Relaxed structures: ScN

The amount of Ti in ScN was varied, by putting it in place of one Sc atom in cells of 54, 32 and 16 atoms. In each cell the atoms and the lattice relaxed.

Ti substituting for Sc in ScN (Fm-3m), 3.7% Ti, relaxed in PBE (VASP):
{"group": "Fm-3m", "cell": {"a": 13.514}, "sites": [["N", "4b", 0, 0, 0.5], ["N", "24e", 0, 0, 0.1606], ["N", "32f", 0.1664, 0.1664, 0.1664], ["N", "48i", 0, 0.1665, 0.3335], ["Sc", "24e", 0, 0, 0.3336], ["Sc", "32f", 0.1667, 0.1667, 0.3333], ["Sc", "48h", 0, 0.1664, 0.1664], ["Ti", "4a", 0, 0, 0]]}

Ti substituting for Sc in ScN (Fm-3m), 6.25% Ti, relaxed in PBE (VASP):
{"group": "Im-3m", "cell": {"a": 8.993}, "sites": [["N", "8c", 0.25, 0.25, 0.25], ["N", "12d", 0, 0.25, 0.5], ["N", "12e", 0, 0, 0.2418], ["Sc", "6b", 0, 0, 0.5], ["Sc", "24h", 0, 0.2496, 0.2496], ["Ti", "2a", 0, 0, 0]]}

Ti substituting for Sc in ScN (Fm-3m), 12.5% Ti, relaxed in PBE (VASP):
{"group": "Fm-3m", "cell": {"a": 8.952}, "sites": [["N", "8c", 0.25, 0.25, 0.25], ["N", "24e", 0, 0, 0.244], ["Sc", "4b", 0, 0, 0.5], ["Sc", "24d", 0, 0.25, 0.25], ["Ti", "4a", 0, 0, 0]]}
